Tetragonal LiZnVO4 from first principles

The starting structure is that of LiZnNbO4 (P4122), with Nb replaced by V.

VASP relaxed the atoms and the lattice in PBE+U, with PBE PAW potentials (Li_sv, O, V_pv, Zn), a 520 eV cutoff, Gaussian smearing of 0.05 eV, U = 3.25 eV on V d and 4×4×3 k-points along the computed cell's own vectors. r2SCAN was run once at that geometry, with no U, from the same starting spins. The spins are collinear and spin–orbit coupling is left out, so no moment has an orbital part. An atom's moment is the part within a sphere round it, so the atoms' moments needn't add up to the cell's.

Computing times, on virtual CPUs of a shared Intel Xeon server
Method | k-points | Work | Runs | Total CPU time
PBE+U (VASP) | 4×4×3 | 1 cell of 28 atoms, relaxed | 4 | 1.9 h
r2SCAN (VASP) | 4×4×3 | 1 cell of 28 atoms, fixed geometry | 1 | 51 min
A total includes any relaxation, mostly from another method's geometry, and further runs for band edges, spin states, other properties or references, whose cells and meshes can differ.

The PBE+U formation energy is against the pure elements, each relaxed by the same method but with no U on V. It includes the fitted corrections of Wang et al. (2021) that the Materials Project uses: −0.687 eV for each O and −1.700 eV for each V. In a test on known compounds, such values lay typically 0.05 eV per atom from measured enthalpies, and over 0.18 in one case of ten. It doesn't show whether the crystal is stable against other compounds.

The crystal is tetragonal (P4122). Its 28-atom cell in fractional coordinates:
a, b, c = 5.968, 5.968, 8.26 Å; α, β, γ = 90°, 90°, 90°
Li 0 0.2455 0.5
Li 0.7545 0 0.75
Li 0.2455 0 0.25
Li 0 0.7545 0
O 0.2711 0.9684 0.9924
O 0.0316 0.2711 0.2424
O 0.9684 0.7289 0.7424
O 0.2711 0.0316 0.5076
O 0.7289 0.9684 0.0076
O 0.7289 0.0316 0.4924
O 0.9684 0.2711 0.7576
O 0.0316 0.7289 0.2576
O 0.2689 0.5152 0.0234
O 0.4848 0.2689 0.2734
O 0.5152 0.7311 0.7734
O 0.2689 0.4848 0.4766
O 0.7311 0.5152 0.9766
O 0.7311 0.4848 0.5234
O 0.5152 0.2689 0.7266
O 0.4848 0.7311 0.2266
V 0.5 0.2199 0.5
V 0.7801 0.5 0.75
V 0.2199 0.5 0.25
V 0.5 0.7801 0
Zn 0.2587 0.2587 0.875
Zn 0.7413 0.2587 0.125
Zn 0.2587 0.7413 0.625
Zn 0.7413 0.7413 0.375

Spin moments in μB, in the same order of atoms:
PBE+U: 0.00 0.00 0.00 0.00 0.00 0.00 0.00 0.00 0.00 0.00 0.00 0.00 0.00 0.00 0.00 0.00 0.00 0.00 0.00 0.00 0.00 0.00 0.00 0.00 0.00 0.00 0.00 0.00
r2SCAN: 0.00 0.00 0.00 0.00 0.00 0.00 0.00 0.00 0.00 0.00 0.00 0.00 0.00 0.00 0.00 0.00 0.00 0.00 0.00 0.00 0.00 0.00 0.00 0.00 0.00 0.00 0.00 0.00

Net spin moment of the 28-atom cell: PBE+U gives 0.00 μB, r2SCAN gives 0.01 μB
Formation energy: PBE+U gives −2.240 eV/atom
Volume: PBE+U gives 10.51 Å³ per atom

In PBE+U the state given has no atom with a moment of 0.1 μB or more, and a gap at the computed k-points. Its spins started with sizes of 3 μB on V. The crystal was first relaxed from a start with parallel spins, and two other patterns of signs were then tried at that geometry. Both ended with much the same moments as the first. An order that wasn't tried may lie lower. The relaxation kept the symmetry of the atoms and their starting spins. Any distortions of under 0.02 Å were then averaged out.